Relaxed structures: Sb

The outermost plane of Sb on both faces of a (0001) film of Sb was replaced by Ge, As or Bi. The film has 8 atoms in its cell. They relaxed, at the in-plane lattice that an earlier step gave it.

A (0001) film of Sb, about 15 Å thick, relaxed in PBE (SIESTA):
8
Lattice="4.3136 0 0 -2.1568 3.7357 0 0 0 25.5864" pbc="T T F"
Sb 0 0 6.011
Sb 0 2.49 7.586
Sb 2.157 1.245 10.019
Sb 0 0 11.587
Sb 0 2.49 14
Sb 2.157 1.245 15.567
Sb 0 0 18
Sb 0 2.49 19.575

A (0001) film of Sb, about 15 Å thick, with Ge for the outermost Sb, relaxed in PBE (SIESTA):
8
Lattice="4.3136 0 0 -2.1568 3.7357 0 0 0 25.6261" pbc="T T F"
Ge 0 0 6.205
Sb 0 2.49 7.435
Sb 2.157 1.245 9.986
Sb 0 0 11.588
Sb 0 2.49 14.039
Sb 2.157 1.245 15.64
Sb 0 0 18.191
Ge 0 2.49 19.421

A (0001) film of Sb, about 15 Å thick, with As for the outermost Sb, relaxed in PBE (SIESTA):
8
Lattice="4.3136 0 0 -2.1568 3.7357 0 0 0 25.6261" pbc="T T F"
As 0 0 6.27
Sb 0 2.49 7.621
Sb 2.157 1.245 10.024
Sb 0 0 11.596
Sb 0 2.49 14.03
Sb 2.157 1.245 15.602
Sb 0 0 18.005
As 0 2.49 19.356

A (0001) film of Sb, about 15 Å thick, with Bi for the outermost Sb, relaxed in PBE (SIESTA):
8
Lattice="4.3136 0 0 -2.1568 3.7357 0 0 0 25.6261" pbc="T T F"
Bi 0 0 5.972
Sb 0 2.49 7.642
Sb 2.157 1.245 10.048
Sb 0 0 11.618
Sb 0 2.49 14.008
Sb 2.157 1.245 15.578
Sb 0 0 17.984
Bi 0 2.49 19.654
